Computed properties of MgScTi (I4mm)

MgScTi was built from MgScZr (I4mm) by replacing Zr by Ti.

How was it computed?
The geometry is from r2SCAN (our DFT code, 500 eV cutoff) under symmetry constraints. Values from the hybrid HSE06 (our DFT code) follow a separate relaxation.

Computing times, on virtual CPUs of a shared AMD EPYC server
Method | k-points | One run
r2SCAN (our DFT code) | 11×11×11 | 34 s on 1 CPU
LAK (VASP) | 11×11×11 | not given
HSE06 (our DFT code) | 9×9×9 | 35 s on 4 CPUs
HSEsol (our DFT code) | 9×9×9 | 37 s on 4 CPUs
One run is the wall time to compute the 3-atom cell from scratch, at fixed geometry with those k-points, plus any analysis of its bands, orbitals and charges, which differs between methods.

The plasma energy is the unscreened one, from the bands' slopes on the Fermi surface, which was sampled on a fine grid of its own, and not on the k-mesh. It is not the plasmon's energy, which is shifted by transitions between bands. Among metals that have been measured, Drude fits to optical data mostly come within 10% of such values for simple and noble metals. They are up to about 40% lower for transition metals and their compounds, and lower still for strongly correlated ones. The mean over directions is a root mean square, and can be far from the value in any one direction: here the values in the basal plane and along c differ by a factor of up to 1.8. The resistivity is only the part that phonons cause in a perfect, ordered crystal, by the Boltzmann equation with harmonic phonons and no thermal expansion. In tests, half of 74 compounds measured 1.1 to 2 times r2SCAN's value, or 1.2 to 2.1 times PBEsol's, in part from their defects. A quarter measured more, carbides often several times as much, and a few about a third less than was computed. The mean over directions is the inverse of the mean conductivity, and is near a polycrystal's value. HSE06 tends to make a metal's bands too wide and its moments too large, so a GGA is often nearer to measurement.

What does the calculation predict?
Property | r2SCAN | HSE06
Formation energy (eV/atom) | 0.044 | 0.044
Volume per atom (Å³) | 21.18 | 21.23
Resistivity from phonons at 300 K (mean over directions), in μΩ cm | 28.2 | n/a
Drude plasma energy (mean over directions), in eV | 2.92 | n/a

It has no band gap in r2SCAN, and the states at the Fermi level are mainly Ti d and Sc d. It has none in HSE06 or HSEsol either. LDA+SOC in the program VASP disagrees on the volume per atom, giving 19.68 Å³.

What is known of its stability?
At 0 K, r2SCAN finds no imaginary vibration in a supercell of 192 atoms. In r2SCAN it is unstable against its elements.

Where are the atoms?
The crystal is tetragonal (I4mm). Its primitive cell in JSON:
{"lattice_angstrom": [[0.0, -3.131, 0.0], [-3.131, 0.0, 0.0], [1.5655, -1.5655, -6.4809]], "species": ["Mg", "Sc", "Ti"], "fractional": [[0.3209, 0.6791, 0.3581], [0.0059, 0.9941, 0.9882], [0.658, 0.342, 0.6839]]}